Relaxed structures: Fe3Si

Films of Fe3Si with (110) faces were cut to different thicknesses. Each has the bulk's composition, and bare surfaces. The in-plane lattice was held at the bulk's, and all atoms relaxed.

Fe3Si (Fm-3m), spin-polarized, relaxed in PBE (GPAW):
{"group": "Fm-3m", "cell": {"a": 5.623}, "sites": [["Fe", "4b", 0, 0, 0.5], ["Fe", "8c", 0.25, 0.25, 0.25], ["Si", "4a", 0, 0, 0]]}

The (110) surface of Fe3Si (Fm-3m), 4.0 Å film, spin-polarized, relaxed in PBE (GPAW):
8
Lattice="3.9758 0 0 0 5.6226 0 0 0 14.9799" pbc="T T F"
Fe 1.988 0 6.314
Si 1.988 2.811 6.381
Fe 0 1.478 6.628
Fe 0 4.145 6.628
Fe 1.988 1.334 8.352
Fe 1.988 4.289 8.352
Si 0 0 8.599
Fe 0 2.811 8.666

The (110) surface of Fe3Si (Fm-3m), 5.9 Å film, spin-polarized, relaxed in PBE (GPAW):
12
Lattice="3.9758 0 0 0 5.6226 0 0 0 16.9598" pbc="T T F"
Fe 1.988 0 6.485
Fe 0 1.447 6.49
Si 1.988 2.811 6.472
Fe 0 4.176 6.49
Si 0 0 8.48
Fe 1.988 1.397 8.48
Fe 0 2.811 8.48
Fe 1.988 4.226 8.48
Fe 1.988 0 10.475
Fe 0 1.447 10.47
Si 1.988 2.811 10.488
Fe 0 4.176 10.47

The (110) surface of Fe3Si (Fm-3m), 7.9 Å film, spin-polarized, relaxed in PBE (GPAW):
16
Lattice="3.9758 0 0 0 5.6226 0 0 0 18.9397" pbc="T T F"
Fe 1.988 0 6.433
Si 1.988 2.811 6.436
Fe 0 1.449 6.506
Fe 0 4.174 6.506
Fe 1.988 1.393 8.433
Fe 1.988 4.23 8.433
Si 0 0 8.495
Fe 0 2.811 8.506
Fe 1.988 0 10.434
Si 1.988 2.811 10.445
Fe 0 1.418 10.507
Fe 0 4.204 10.507
Fe 1.988 1.363 12.434
Fe 1.988 4.26 12.434
Si 0 0 12.504
Fe 0 2.811 12.507
